AlB5N5As (Cm)

AlB5N5As was derived from AlB5N5P (Cm; itself made from BN by substitution) by replacing P by As.

The DFT code relaxed the cell in PBE+D3(BJ), with the DFT code's soft PAW datasets, plane waves to 420 eV, Gaussian smearing of 0.02 eV. A copy was also relaxed with the machine-learned potential PET-OMat-S+D3(BJ).

Computing times, on virtual CPUs of a shared Intel Xeon (Granite Rapids) server
Method | k-points | One run
PBE+D3(BJ) | 10×10×10 | 4.5 min on 2 CPUs
PET-OMat-S+D3(BJ) | n/a | under 1 s on 1 CPU
One run is the wall time to compute the 12-atom cell from scratch, at fixed geometry with those k-points, plus any analysis of its bands, orbitals and charges, which differs between methods.

A machine-learned potential finds that this structure, once disturbed, distorts and gains at least 5 meV per atom.

Property | Method and value
Formation energy (eV/atom) | PBE+D3(BJ) gives −0.861, PET-OMat-S+D3(BJ) gives −0.924
Volume per atom (Å³) | PBE+D3(BJ) gives 12.28, PET-OMat-S+D3(BJ) gives 12.47

It has no band gap in PBE+D3(BJ).

At 0 K, PET-OMat-S+D3(BJ) finds it unstable against strain.

The crystal is monoclinic (Cm). Its primitive cell in extended XYZ format, in Å:
12
Lattice="0 -2.5274 0 -6.5055 1.2637 0.8564 -1.3581 1.2637 -8.7847" pbc="T T T"
B -2.409 -1.264 -1.774
B -6.746 1.264 -1.205
B -5.149 1.264 -5.592
B -4.573 0 -1.495
B -3.454 0 -6.947
N -0.961 -1.264 -1.955
N -4.605 0 -6.021
N -5.297 -1.264 -1.393
N -2.9 1.264 -7.353
N -3.132 0 -1.694
Al -7.569 0 -6.784
As -6.893 1.264 -4.503